Crystal record: SrY2Ni4Ga2 (C2/m)

The starting structure is a calculated one from the Open Quantum Materials Database.

Method
Structure relaxed by r2SCAN in our DFT code. Also run on that structure: the hybrid HSE06 (our DFT code). Relaxed separately: PBEsol (our DFT code) and the machine-learned potential MACE-MPA-0.

Computing times, on virtual CPUs of a shared Intel Xeon server
Method | k-points | One run
r2SCAN (our DFT code) | 8×8×4 | 2.1 min on 2 CPUs
r2SCAN (VASP) | 8×8×4 | not given
PBEsol (our DFT code) | 8×8×4 | 1.9 min on 1 CPU
r2SCAN (our DFT code, second run) | 8×8×4 | 2.3 min on 1 CPU
HSE06 (our DFT code) | 8×8×4 | 2.6 min on 8 CPUs
MACE-MPA-0 | n/a | under 1 s on 1 CPU
One run is the wall time to compute the 9-atom cell from scratch, at fixed geometry with those k-points, plus any analysis of its bands, orbitals and charges, which differs between methods.

The properties listed below are for a state with no moment on Ni. HSE06 tends to make a metal's bands too wide and its moments too large, so a GGA is often nearer to measurement. The density of states is a broadened average over interpolated bands, and can be 20% or more from the value at the Fermi level itself.

Structure
The crystal is monoclinic (C2/m). Its primitive cell in extended XYZ format, in Å:
9
Lattice="5.1651 -2.052 -0.0123 5.1651 2.052 -0.0123 -1.2819 0 7.8787" pbc="T T T"
Ni 0.145 0 4.935
Ni 8.904 0 2.919
Ni 1.495 0 7.166
Ni 7.554 0 0.688
Ga 2.99 0 1.756
Ga 6.058 0 6.098
Sr 0 0 0
Y 3.122 0 4.841
Y 5.927 0 3.013

Stability
At 0 K, PBEsol finds no imaginary vibration at the zone centre.

Properties
Property | r2SCAN | HSE06 | PBEsol | MACE-MPA-0
Formation energy (eV/atom) | −0.476 | n/a | −0.484 | −0.490
Volume per atom (Å³) | 18.55 | n/a | 18.08 | 18.97
Bulk modulus (GPa) | n/a | n/a | 91 | 76
Density of states at E_F (states/eV per atom) | 0.57 | 0.44 | 0.61 | n/a
Shear modulus (GPa) | n/a | n/a | 35 | 33
Debye temperature from elasticity (K) | n/a | n/a | 295 | 288
Highest phonon at Γ (cm⁻¹) | n/a | n/a | 283 | 240

It has no band gap in r2SCAN. It has none in HSE06 either.